Computed properties of Ca2AgIn (Amm2)

This crystal was built from Ca2AgSn (Amm2; itself made from CaSn by substitution) by replacing Sn by In.

How was it computed?
The geometry is from PBEsol (VASP, 450 eV cutoff) under symmetry constraints. Values from the machine-learned potential PET-MAD-S 1.6 follow a separate relaxation.

Computing times, on virtual CPUs of a shared server
Method | k-points | One run
PBEsol (VASP) | 8×11×11 | 4.3 min on 1 CPU
PET-MAD-S 1.6 | n/a | under 1 s on 1 CPU
One run is the wall time to compute the 4-atom cell from scratch, at fixed geometry with those k-points, plus any analysis of its bands, orbitals and charges, which differs between methods.

A machine-learned potential finds that this structure, once disturbed, distorts and gains at least 7 meV per atom. The density of states is a broadened average over interpolated bands, and can be 20% or more from the value at the Fermi level itself. The Fermi velocity is from interpolated bands, which at times puts it 10 to 20% too low.

Where are the atoms?
data_Ca2AgIn
_symmetry_space_group_name_H-M 'Amm2'
_symmetry_Int_Tables_number 38
_cell_length_a 4.882
_cell_length_b 3.887
_cell_length_c 11.584
_cell_angle_alpha 90
_cell_angle_beta 90
_cell_angle_gamma 90
loop_
_atom_site_label
_atom_site_fract_x
_atom_site_fract_y
_atom_site_fract_z
Ca1 0 0 0.1466
Ca2 0.5 0 0.851
Ag1 0 0 0.4327
In1 0.5 0 0.5697

What does the calculation predict?
Property | PBEsol | PET-MAD-S 1.6
Formation energy (eV/atom) | −0.354 | −0.411
Volume per atom (Å³) | 27.48 | 28.52
Bulk modulus (GPa) | n/a | 33
Density of states at E_F (states/eV per atom) | 0.80 | n/a
Highest phonon at Γ (cm⁻¹) | n/a | 185
Mean Fermi velocity (10⁵ m/s) | 3.9 | n/a

It has no band gap in PBEsol.

What is known of its stability?
At 0 K, local-orbital PBE in the program CP2K finds no imaginary vibration at the zone centre, though PET-MAD-S 1.6 finds it unstable, with imaginary vibration in a supercell of 32 atoms (down to 51i cm⁻¹).